Relaxed structures: InPO4

In InPO4, every P atom was replaced by N, As or Sb. Each began in the structure of InPO4, and the atoms and the lattice relaxed within its symmetry.

InNO4 (P3121), relaxed in PBEsol (VASP):
{"group": "P3_121", "cell": {"a": 4.352, "c": 10.884}, "sites": [["In", "3b", 0, 0.42, "1/6"], ["N", "3a", 0, 0.2584, "2/3"], ["O", "6c", 0.0405, 0.4539, 0.5635], ["O", "6c", 0.0754, 0.7763, 0.9936]]}

InAsO4 (P3121), relaxed in r2SCAN (VASP):
{"group": "P3_121", "cell": {"a": 5.054, "c": 12.125}, "sites": [["As", "3a", 0, 0.4223, "2/3"], ["In", "3b", 0, 0.4376, "1/6"], ["O", "6c", 0.0375, 0.6337, 0.7806], ["O", "6c", 0.0711, 0.6964, 0.3073]]}

InSbO4 (P3121), relaxed in r2SCAN (VASP):
{"group": "P3_121", "cell": {"a": 5.236, "c": 12.565}, "sites": [["In", "3b", 0, 0.4289, "1/6"], ["O", "6c", 0.0361, 0.6467, 0.7883], ["O", "6c", 0.0454, 0.678, 0.3005], ["Sb", "3a", 0, 0.4194, "2/3"]]}

InAsO4 (P3121), held on the lattice of InPO4, relaxed in r2SCAN (VASP):
{"group": "P3_121", "cell": {"a": 4.937, "c": 11.719}, "sites": [["As", "3a", 0, 0.3978, "2/3"], ["In", "3b", 0, 0.4201, "1/6"], ["O", "6c", 0.019, 0.6095, 0.7835], ["O", "6c", 0.0359, 0.6907, 0.3085]]}

InAsO4 (P3121), held on the lattice of InPO4, relaxed in PBEsol (VASP):
{"group": "P3_121", "cell": {"a": 4.981, "c": 11.765}, "sites": [["As", "3a", 0, 0.4067, "2/3"], ["In", "3b", 0, 0.4242, "1/6"], ["O", "6c", 0.0205, 0.6176, 0.7846], ["O", "6c", 0.0448, 0.6907, 0.3088]]}
